Crystal record: SmNi3Si2 (P6/mmm)

The starting structure is that of MgNi3B2 (P6422), with Mg replaced by Sm, and B replaced by Si.

Method
VASP relaxed the atoms and the lattice in PBE, with PBE PAW potentials (Si, Ni_pv, Sm_3), a 520 eV cutoff, Gaussian smearing of 0.1 eV and 6×6×3 k-points along the computed cell's own vectors. The spins are collinear and spin–orbit coupling is left out, so no moment has an orbital part. An atom's moment is the part within a sphere round it, so the atoms' moments needn't add up to the cell's.

Computing times, on virtual CPUs of a shared Intel Xeon server
Method | k-points | Work | Runs | Total CPU time
PBE (VASP) | 6×6×3 | 1 cell of 18 atoms, relaxed | 4 | 2.7 h
A total includes any relaxation, mostly from another method's geometry, and further runs for band edges, spin states, other properties or references, whose cells and meshes can differ.

The 4f electrons of Sm are frozen in the core, as in Sm³⁺, so no computed moment includes theirs. By Hund's rules the free ion has 0.71 μB, from spin and orbit together, and a crystal's field can lower that. The PBE formation energy is against the pure elements, each relaxed by the same method, and has no fitted corrections. In a test on known compounds, such values lay typically 0.05 eV per atom from measured enthalpies, and over 0.18 in one case of ten. It doesn't show whether the crystal is stable against other compounds.

Results
Property | Method and value
Net spin moment of the 18-atom cell, without the 4f electrons of Sm | PBE gives 0.00 μB
Formation energy | PBE gives −0.671 eV/atom
Volume | PBE gives 14.33 Å³ per atom

In PBE the state given has no atom with a moment of 0.1 μB or more, and no gap or one of under 0.1 eV. Its spins started with sizes of 1.5 μB on Ni. The crystal was first relaxed from a start with parallel spins, and two other patterns of signs were then tried at that geometry. Both ended with much the same moments as the first. An order that wasn't tried may lie lower. The relaxation kept the symmetry of the atoms and their starting spins. Any distortions of under 0.02 Å were then averaged out. The crystal started in the space group P6422 and ended in P6/mmm.

Structure
The crystal is hexagonal (P6/mmm). Its 18-atom cell in POSCAR format:
SmNi3Si2
1.0
5.2239 0 0
-2.6119 4.524 0
0 0 10.912
Si Ni Sm
6 9 3
Direct
0.6667 0.3333 0
0.6667 0.3333 0.3333
0.3333 0.6667 0.3333
0.6667 0.3333 0.6667
0.3333 0.6667 0.6667
0.3333 0.6667 0
0.5 0 0.8333
0.5 0.5 0.8333
0.5 0.5 0.5
0 0.5 0.8333
0 0.5 0.1667
0.5 0.5 0.1667
0.5 0 0.1667
0 0.5 0.5
0.5 0 0.5
0 0 0.6667
0 0 0
0 0 0.3333

Spin moments in μB, without the 4f electrons of Sm, in the same order of atoms:
PBE: 0.00 0.00 0.00 0.00 0.00 0.00 0.00 0.00 0.00 0.00 0.00 0.00 0.00 0.00 0.00 0.00 0.00 0.00